Relaxed structures: Ta2O5

Films of Ta2O5 were cut with (010) or (100) faces. Each has the bulk's composition, and bare surfaces. The in-plane lattice was held at the bulk's, and all atoms relaxed.

The (100) surface of Ta2O5 (Pmmn), 9.7 Å film, relaxed in PBE (VASP):
35
Lattice="13.126 0 0 0 3.9055 0 0 0 20.7391" pbc="T T F"
O 1.985 1.929 6.034
O 11.141 1.929 6.034
O 0 3.861 6.398
Ta 1.96 0.054 6.526
Ta 11.166 0.054 6.526
O 3.957 3.862 6.591
O 9.169 3.862 6.591
O 6.563 3.878 8.313
O 2.123 0.054 8.383
O 11.003 0.054 8.383
Ta 4.651 3.859 8.375
Ta 8.475 3.859 8.375
O 4.548 1.926 8.501
O 8.578 1.926 8.501
O 0 0.05 10.37
Ta 1.9 0.169 10.37
Ta 11.226 0.169 10.37
O 1.943 2.031 10.37
O 11.183 2.031 10.37
O 4.01 3.903 10.37
O 9.116 3.903 10.37
O 4.548 1.926 12.238
O 8.578 1.926 12.238
O 2.123 0.054 12.356
O 11.003 0.054 12.356
Ta 4.651 3.859 12.364
O 6.563 3.878 12.426
Ta 8.475 3.859 12.364
O 3.957 3.862 14.148
O 9.169 3.862 14.148
Ta 1.96 0.054 14.214
Ta 11.166 0.054 14.214
O 0 3.861 14.341
O 1.985 1.929 14.705
O 11.141 1.929 14.705
